Relaxed structures: InGaP2

In InGaP2, a fraction x of the Ga atoms was replaced by Al. Every composition used one cell of 8 atoms with 2 of these sites, and the atoms and the lattice relaxed.

InGaP2 (Cm), relaxed in PBE:
{"group": "Cm", "cell": {"a": 13.415, "b": 4.045, "c": 7.039, "beta": 99.84}, "sites": [["Ga", "2a", 0.2521, 0, 0.7561], ["Ga", "2a", 0.4972, 0.5, 0.9948], ["In", "2a", 0.0027, 0.5, 0.5062], ["In", "2a", 0.2478, 0.5, 0.2447], ["P", "2a", 0.1782, 0, 0.0428], ["P", "2a", 0.197, 0.5, 0.5809], ["P", "2a", 0.4335, 0, 0.8263], ["P", "2a", 0.4415, 0.5, 0.2982]]}

In2AlGaP4 (Cm), relaxed in PBE:
{"group": "Cm", "cell": {"a": 13.414, "b": 4.044, "c": 7.029, "beta": 99.9}, "sites": [["Al", "2a", 0.4971, 0.5, 0.995], ["Ga", "2a", 0.2523, 0, 0.7556], ["In", "2a", 0.0026, 0.5, 0.507], ["In", "2a", 0.2478, 0.5, 0.2441], ["P", "2a", 0.1777, 0, 0.0417], ["P", "2a", 0.1969, 0.5, 0.5804], ["P", "2a", 0.4339, 0, 0.8283], ["P", "2a", 0.4417, 0.5, 0.2979]]}

InAlP2 (Cm), relaxed in PBE:
{"group": "Cm", "cell": {"a": 13.409, "b": 4.046, "c": 7.016, "beta": 99.96}, "sites": [["Al", "2a", 0.2521, 0, 0.7548], ["Al", "2a", 0.4972, 0.5, 0.9951], ["In", "2a", 0.0028, 0.5, 0.5075], ["In", "2a", 0.2477, 0.5, 0.2436], ["P", "2a", 0.1777, 0, 0.0403], ["P", "2a", 0.1976, 0.5, 0.5815], ["P", "2a", 0.4333, 0, 0.8287], ["P", "2a", 0.4417, 0.5, 0.2984]]}

InAlP2 (Cm), relaxed in r2SCAN:
{"group": "Cm", "cell": {"a": 13.317, "b": 4.017, "c": 6.969, "beta": 99.95}, "sites": [["Al", "2a", 0.252, 0, 0.7545], ["Al", "2a", 0.4973, 0.5, 0.9953], ["In", "2a", 0.0027, 0.5, 0.5074], ["In", "2a", 0.2477, 0.5, 0.2439], ["P", "2a", 0.1779, 0, 0.0409], ["P", "2a", 0.1973, 0.5, 0.581], ["P", "2a", 0.4334, 0, 0.8283], ["P", "2a", 0.4417, 0.5, 0.2988]]}
